Relaxed structures: ZnMoO4

Biaxial strain was applied to ZnMoO4 in the (100) plane. Positive strain is tensile. The atoms and the rest of the lattice relaxed, so that the only stress is the imposed one.

ZnMoO4 (P2/c), -1.5% biaxial strain in the (100) plane, relaxed in HSE06:
{"group": "P2/c", "cell": {"a": 4.761, "b": 5.7, "c": 4.78, "beta": 90.44}, "sites": [["Mo", "2f", 0.5, 0.3084, 0.25], ["O", "4g", 0.2479, 0.1245, 0.0938], ["O", "4g", 0.2866, 0.3964, 0.5587], ["Zn", "2e", 0, 0.1964, 0.75]]}

ZnMoO4 (P2/c), -1.5% biaxial strain in the (100) plane, relaxed in PBEsol:
{"group": "P2/c", "cell": {"a": 4.734, "b": 5.637, "c": 4.79, "beta": 90.1}, "sites": [["Mo", "2f", 0.5, 0.309, 0.25], ["O", "4g", 0.2434, 0.1202, 0.0939], ["O", "4g", 0.2842, 0.3958, 0.5635], ["Zn", "2e", 0, 0.1879, 0.75]]}

ZnMoO4 (P2/c), -1.5% biaxial strain in the (100) plane, relaxed in r2SCAN:
{"group": "P2/c", "cell": {"a": 4.744, "b": 5.656, "c": 4.797, "beta": 90.06}, "sites": [["Mo", "2f", 0.5, 0.307, 0.25], ["O", "4g", 0.2445, 0.1202, 0.0931], ["O", "4g", 0.2839, 0.3953, 0.5612], ["Zn", "2e", 0, 0.1896, 0.75]]}

ZnMoO4 (P2/c), -3% biaxial strain in the (100) plane, relaxed in HSE06:
{"group": "P2/c", "cell": {"a": 4.826, "b": 5.613, "c": 4.707, "beta": 90.34}, "sites": [["Mo", "2f", 0.5, 0.305, 0.25], ["O", "4g", 0.248, 0.1211, 0.0927], ["O", "4g", 0.288, 0.3969, 0.5604], ["Zn", "2e", 0, 0.1979, 0.75]]}

ZnMoO4 (P2/c), -3% biaxial strain in the (100) plane, relaxed in PBEsol:
{"group": "P2/c", "cell": {"a": 4.807, "b": 5.551, "c": 4.717, "beta": 90.03}, "sites": [["Mo", "2f", 0.5, 0.3051, 0.25], ["O", "4g", 0.2436, 0.117, 0.0923], ["O", "4g", 0.2858, 0.3965, 0.5647], ["Zn", "2e", 0, 0.1913, 0.75]]}

ZnMoO4 (P2/c), -3% biaxial strain in the (100) plane, relaxed in r2SCAN:
{"group": "P2/c", "cell": {"a": 4.814, "b": 5.57, "c": 4.724, "beta": 90.0}, "sites": [["Mo", "2f", 0.5, 0.3034, 0.25], ["O", "4g", 0.2447, 0.1172, 0.0915], ["O", "4g", 0.2854, 0.3961, 0.5625], ["Zn", "2e", 0, 0.1926, 0.75]]}

ZnMoO4 (P2/c), -4.5% biaxial strain in the (100) plane, relaxed in HSE06:
{"group": "P2/c", "cell": {"a": 4.893, "b": 5.526, "c": 4.634, "beta": 90.24}, "sites": [["Mo", "2f", 0.5, 0.3013, 0.25], ["O", "4g", 0.2482, 0.1179, 0.0912], ["O", "4g", 0.2894, 0.3975, 0.562], ["Zn", "2e", 0, 0.2003, 0.75]]}

ZnMoO4 (P2/c), -4.5% biaxial strain in the (100) plane, relaxed in PBEsol:
{"group": "P2/c", "cell": {"a": 4.881, "b": 5.465, "c": 4.644, "beta": 90.05}, "sites": [["Mo", "2f", 0.5, 0.3008, 0.25], ["O", "4g", 0.2437, 0.114, 0.4098], ["O", "4g", 0.2875, 0.3973, 0.9341], ["Zn", "2e", 0, 0.1951, 0.75]]}

ZnMoO4 (P2/c), -4.5% biaxial strain in the (100) plane, relaxed in r2SCAN:
{"group": "P2/c", "cell": {"a": 4.885, "b": 5.484, "c": 4.65, "beta": 90.07}, "sites": [["Mo", "2f", 0.5, 0.2993, 0.25], ["O", "4g", 0.2449, 0.1142, 0.4105], ["O", "4g", 0.287, 0.3969, 0.9362], ["Zn", "2e", 0, 0.1961, 0.75]]}

ZnMoO4 (P2/c), -4.5% biaxial strain in the (100) plane, other dimensions held, relaxed in HSE06:
{"group": "P2/c", "cell": {"a": 4.701, "b": 5.526, "c": 4.634, "beta": 90.59}, "sites": [["Mo", "2f", 0.5, 0.3034, 0.25], ["O", "4g", 0.2456, 0.1141, 0.0912], ["O", "4g", 0.2827, 0.3997, 0.5601], ["Zn", "2e", 0, 0.1947, 0.75]]}

ZnMoO4 (P2/c), -4.5% biaxial strain in the (100) plane, other dimensions held, relaxed in PBEsol:
{"group": "P2/c", "cell": {"a": 4.664, "b": 5.465, "c": 4.644, "beta": 90.16}, "sites": [["Mo", "2f", 0.5, 0.3034, 0.25], ["O", "4g", 0.2421, 0.1099, 0.0891], ["O", "4g", 0.2788, 0.4005, 0.5635], ["Zn", "2e", 0, 0.1904, 0.75]]}

ZnMoO4 (P2/c), -4.5% biaxial strain in the (100) plane, other dimensions held, relaxed in r2SCAN:
{"group": "P2/c", "cell": {"a": 4.677, "b": 5.484, "c": 4.651, "beta": 90.13}, "sites": [["Mo", "2f", 0.5, 0.302, 0.25], ["O", "4g", 0.243, 0.1105, 0.0887], ["O", "4g", 0.2791, 0.3997, 0.5619], ["Zn", "2e", 0, 0.191, 0.75]]}
